Relaxed structures: Al4PAs3

One point defect at a time was put into Al4PAs3: As vacancy (site 2 of 2); H interstitial; Cu interstitial. The perfect cell has 32 atoms. Its lattice was held, and the atoms relaxed.

A neutral As vacancy (site 2 of 2) in Al4PAs3 (Amm2), 32-atom cell, spin-polarized, relaxed in PBE (GPAW):
31
Lattice="8.035 0 0 -4.0175 -8.0317 0 0 0 -11.3501" pbc="T T T"
Al 0 -4.02 -11.33
As 4.018 -1.99 -9.96
As 0 -6.043 -9.875
As 4.018 -5.991 -9.936
As 0 -1.996 -9.925
Al 2.032 -2.044 -8.488
Al 6.003 -2.044 -8.488
Al -2.034 -6.01 -8.428
Al 2.034 -6.01 -8.428
P 2.017 -4 -7.079
P 6.018 -4 -7.079
As 1.939 -0.055 -7.02
As 6.096 -0.055 -7.02
Al 0 -7.972 -5.707
Al 4.018 -4.107 -5.726
Al 0 -3.741 -5.732
Al 0 -0.541 -5.447
As 4.018 -6.225 -4.305
As 0 -5.875 -4.306
As 4.018 -2.007 -4.3
Al -2.016 -6.041 -2.862
Al 2.016 -6.041 -2.862
Al 1.999 -1.894 -2.859
Al 6.036 -1.894 -2.859
As -1.98 -3.976 -1.477
As 1.98 -3.976 -1.477
P -2.009 -7.988 -1.43
P 2.009 -7.988 -1.43
Al 0 -8.015 -0.059
Al 4.018 -8.012 -0.05
Al 4.018 -3.977 -0.051

A neutral H interstitial in Al4PAs3 (Amm2), 32-atom cell, relaxed in PBE (GPAW):
33
Lattice="8.035 0 0 -4.0175 -8.0317 0 0 0 -11.3501" pbc="T T T"
Al 3.629 0 -11.159
As -0.001 -5.977 -9.887
As 4.041 -6.019 -9.937
As 4.016 -2.055 -9.887
As 0.023 -2.013 -9.937
Al -2.007 -5.956 -8.458
Al 2.041 -5.994 -8.483
Al 2.011 -2.076 -8.458
Al 6.059 -2.037 -8.483
P -1.978 -3.991 -7.098
P 2.04 -4.041 -7.098
As 2.045 0 -7.116
As 6.058 0 -7.097
Al 0.04 -4.053 -5.765
Al 4.057 -3.978 -5.765
Al 0.045 0 -5.697
Al 4.044 0 -5.684
As 0.041 -6.03 -4.257
As 4.105 -5.988 -4.326
As 0.088 -2.044 -4.326
As 4.058 -2.001 -4.257
Al 2.112 -6.006 -2.911
Al 6.129 -2.026 -2.911
Al -1.972 -6.045 -2.821
Al 2.046 -1.987 -2.821
P 6.394 0 -1.659
P 1.96 0 -1.468
As -1.988 -4.003 -1.434
As 2.029 -4.028 -1.434
H 5.022 0 -0.964
Al 0.014 -4.014 -0.022
Al 4.032 -4.018 -0.022
Al 0.075 0 -0.026

A neutral Cu interstitial in Al4PAs3 (Amm2), 32-atom cell, relaxed in PBE (GPAW):
{"group": "Cmm2", "cell": {"a": 8.035, "b": 16.063, "c": 11.35}, "sites": [["Al", "2a", 0, 0, 0.0003], ["Al", "2a", 0, 0, 0.4965], ["Al", "2b", 0, 0.5, 0.4956], ["Al", "2b", 0, 0.5, 0.9959], ["Al", "4e", 0, 0.2503, 0.9942], ["Al", "4e", 0, 0.2538, 0.5052], ["Al", "8f", 0.2484, 0.3765, 0.2423], ["Al", "8f", 0.2493, 0.1273, 0.7427], ["As", "4c", 0.25, 0.25, 0.1192], ["As", "4d", 0.2498, 0.5, 0.6203], ["As", "4e", 0, 0.1246, 0.8708], ["As", "4e", 0, 0.1278, 0.3726], ["As", "4e", 0, 0.3748, 0.868], ["As", "4e", 0, 0.3751, 0.3703], ["Cu", "2a", 0, 0, 0.2339], ["P", "4c", 0.25, 0.25, 0.6217], ["P", "4d", 0.2462, 0.5, 0.1194]]}
